Relaxed structures: Zn3P2O8

Shear strain was applied to Zn3P2O8 between [001] and [010]. The strain is the decrease of the right angle between them, in hundredths of a radian. Indices refer to the conventional cell of the ordered crystal (P21/c). Only the atoms relaxed in the strained cells.

Zn3P2O8 (P21/c), relaxed in PBEsol (GPAW):
{"group": "P2_1/c", "cell": {"a": 5.05, "b": 8.419, "c": 8.696, "beta": 119.84}, "sites": [["O", "4e", 0.1838, 0.6408, 0.747], ["O", "4e", 0.1936, 0.5772, 0.1404], ["O", "4e", 0.2761, 0.6327, 0.4514], ["O", "4e", 0.3124, 0.1967, 0.126], ["P", "4e", 0.3379, 0.6911, 0.3038], ["Zn", "2a", 0, 0, 0], ["Zn", "4e", 0.0352, 0.1397, 0.6167]]}

Zn3P2O8 (P21/c), +1.5% shear strain between [001] and [010], relaxed in PBEsol (GPAW):
{"group": "P-1", "cell": {"a": 5.05, "b": 7.578, "c": 8.419, "alpha": 90.7, "beta": 90.43, "gamma": 95.48}, "sites": [["O", "2i", 0.0506, 0.8588, 0.5778], ["O", "2i", 0.0623, 0.246, 0.1406], ["O", "2i", 0.1748, 0.4527, 0.3675], ["O", "2i", 0.1873, 0.8755, 0.1967], ["O", "2i", 0.3146, 0.6275, 0.6968], ["O", "2i", 0.3242, 0.0499, 0.8672], ["O", "2i", 0.436, 0.2519, 0.6411], ["O", "2i", 0.4437, 0.6396, 0.0766], ["P", "2i", 0.0343, 0.6965, 0.691], ["P", "2i", 0.466, 0.8042, 0.1911], ["Zn", "1a", 0, 0, 0], ["Zn", "1h", 0.5, 0.5, 0.5], ["Zn", "2i", 0.0795, 0.1171, 0.6404], ["Zn", "2i", 0.4165, 0.3838, 0.1389]]}

Zn3P2O8 (P21/c), +3% shear strain between [001] and [010], relaxed in PBEsol (GPAW):
{"group": "P-1", "cell": {"a": 5.051, "b": 7.578, "c": 8.42, "alpha": 91.4, "beta": 90.85, "gamma": 95.47}, "sites": [["O", "2i", 0.0482, 0.858, 0.5784], ["O", "2i", 0.0616, 0.2451, 0.1404], ["O", "2i", 0.1741, 0.4541, 0.3678], ["O", "2i", 0.1882, 0.8772, 0.1968], ["O", "2i", 0.3156, 0.6289, 0.697], ["O", "2i", 0.324, 0.0513, 0.8674], ["O", "2i", 0.4351, 0.2508, 0.6414], ["O", "2i", 0.4403, 0.6388, 0.0758], ["P", "2i", 0.0345, 0.6968, 0.6909], ["P", "2i", 0.466, 0.8046, 0.191], ["Zn", "1a", 0, 0, 0], ["Zn", "1h", 0.5, 0.5, 0.5], ["Zn", "2i", 0.0775, 0.1176, 0.6411], ["Zn", "2i", 0.4145, 0.3842, 0.138]]}

Zn3P2O8 (P21/c), +4.5% shear strain between [001] and [010], relaxed in PBEsol (GPAW):
{"group": "P-1", "cell": {"a": 5.051, "b": 7.579, "c": 8.421, "alpha": 92.1, "beta": 91.28, "gamma": 95.47}, "sites": [["O", "2i", 0.0463, 0.8572, 0.5789], ["O", "2i", 0.0608, 0.2443, 0.1403], ["O", "2i", 0.1732, 0.4554, 0.3683], ["O", "2i", 0.1892, 0.879, 0.197], ["O", "2i", 0.3168, 0.6302, 0.6973], ["O", "2i", 0.3237, 0.0528, 0.8678], ["O", "2i", 0.434, 0.2497, 0.6419], ["O", "2i", 0.4364, 0.638, 0.075], ["P", "2i", 0.0349, 0.6971, 0.6908], ["P", "2i", 0.4659, 0.805, 0.1909], ["Zn", "1a", 0, 0, 0], ["Zn", "1h", 0.5, 0.5, 0.5], ["Zn", "2i", 0.0755, 0.1182, 0.6416], ["Zn", "2i", 0.4125, 0.3845, 0.137]]}
